Relaxed structures: Hf2TaSe6

Biaxial strain was applied to a sheet of Hf2TaSe6 in its plane. Positive strain is tensile. Only the atoms relaxed in the strained cells.

A sheet of Hf2TaSe6, relaxed in PBE (GPAW):
9
Lattice="0.6907 -3.6005 0 9.0298 3.5988 0 0 0 16.1573" pbc="T T F"
Se 2.37 -1.412 6.465
Se 8.737 -0.19 6.482
Se 5.212 1 6.457
Ta 0.345 -1.8 8.079
Hf 6.613 -0.598 8.076
Hf 3.108 0.596 8.082
Se 4.508 -1.002 9.7
Se 0.983 0.189 9.675
Se 7.35 1.41 9.693

A sheet of Hf2TaSe6, +0.8% biaxial strain in its plane, relaxed in PBE (GPAW):
9
Lattice="0.6962 -3.6293 0 9.102 3.6275 0 0 0 16.1573" pbc="T T F"
Se 2.387 -1.423 6.477
Se 8.808 -0.192 6.494
Se 5.253 1.008 6.47
Ta 0.348 -1.815 8.079
Hf 6.667 -0.603 8.074
Hf 3.132 0.601 8.083
Se 4.545 -1.01 9.687
Se 0.99 0.19 9.664
Se 7.411 1.422 9.68

A sheet of Hf2TaSe6, +1.6% biaxial strain in its plane, relaxed in PBE (GPAW):
9
Lattice="0.7018 -3.6581 0 9.1742 3.6563 0 0 0 16.1573" pbc="T T F"
Se 2.405 -1.435 6.49
Se 8.88 -0.193 6.505
Se 5.294 1.016 6.484
Ta 0.351 -1.829 8.079
Hf 6.72 -0.607 8.073
Hf 3.156 0.605 8.085
Se 4.581 -1.017 9.674
Se 0.996 0.191 9.652
Se 7.471 1.433 9.668

A sheet of Hf2TaSe6, +3.2% biaxial strain in its plane, relaxed in PBE (GPAW):
9
Lattice="0.7128 -3.7157 0 9.3187 3.7139 0 0 0 16.1573" pbc="T T F"
Se 2.439 -1.458 6.516
Se 9.022 -0.195 6.529
Se 5.377 1.031 6.511
Ta 0.356 -1.858 8.079
Hf 6.829 -0.616 8.069
Hf 3.203 0.614 8.088
Se 4.655 -1.033 9.646
Se 1.009 0.194 9.629
Se 7.592 1.456 9.642
